Relaxed structures: PdNiGe

In PdNiGe, every Pd atom was replaced by Ir or Pt. Each began in the structure of PdNiGe, and the atoms and the lattice relaxed within its symmetry.

PdNiGe (Pmn21), relaxed in optB88-vdW (SIESTA):
{"group": "Pmn2_1", "cell": {"a": 3.901, "b": 5.773, "c": 7.538}, "sites": [["Ge", "2a", 0, 0.0083, 0.6182], ["Ge", "2a", 0, 0.536, 0.8781], ["Ni", "2a", 0, 0.1002, 0.9353], ["Ni", "2a", 0, 0.1921, 0.3202], ["Pd", "2a", 0, 0.5885, 0.5574], ["Pd", "2a", 0, 0.7262, 0.1908]]}

IrNiGe (Pmn21), relaxed in r2SCAN (VASP):
{"group": "Pmn2_1", "cell": {"a": 3.926, "b": 5.405, "c": 7.474}, "sites": [["Ge", "2a", 0, 0.0391, 0.6022], ["Ge", "2a", 0, 0.5347, 0.8952], ["Ir", "2a", 0, 0.5991, 0.5705], ["Ir", "2a", 0, 0.7311, 0.2046], ["Ni", "2a", 0, 0.0806, 0.9284], ["Ni", "2a", 0, 0.2071, 0.299]]}

IrNiGe (Pmn21), relaxed in optB88-vdW (SIESTA):
{"group": "Pmn2_1", "cell": {"a": 4.002, "b": 5.44, "c": 7.57}, "sites": [["Ge", "2a", 0, 0.042, 0.5997], ["Ge", "2a", 0, 0.5379, 0.8974], ["Ir", "2a", 0, 0.5976, 0.5723], ["Ir", "2a", 0, 0.7327, 0.2072], ["Ni", "2a", 0, 0.0812, 0.9278], ["Ni", "2a", 0, 0.2101, 0.2955]]}

PtNiGe (Pmn21), relaxed in r2SCAN (GPAW):
{"group": "Pmn2_1", "cell": {"a": 3.589, "b": 6.553, "c": 7.212}, "sites": [["Ge", "2a", 0, 0.0143, 0.6268], ["Ge", "2a", 0, 0.4823, 0.8801], ["Ni", "2a", 0, 0.1102, 0.9356], ["Ni", "2a", 0, 0.1499, 0.3191], ["Pt", "2a", 0, 0.6401, 0.5871], ["Pt", "2a", 0, 0.713, 0.1513]]}

PtNiGe (Pmn21), relaxed in optB88-vdW (SIESTA):
{"group": "Pmn2_1", "cell": {"a": 3.564, "b": 6.689, "c": 7.399}, "sites": [["Ge", "2a", 0, 0.0124, 0.6248], ["Ge", "2a", 0, 0.4922, 0.8805], ["Ni", "2a", 0, 0.1145, 0.9291], ["Ni", "2a", 0, 0.1566, 0.3238], ["Pt", "2a", 0, 0.6409, 0.5863], ["Pt", "2a", 0, 0.7137, 0.1555]]}
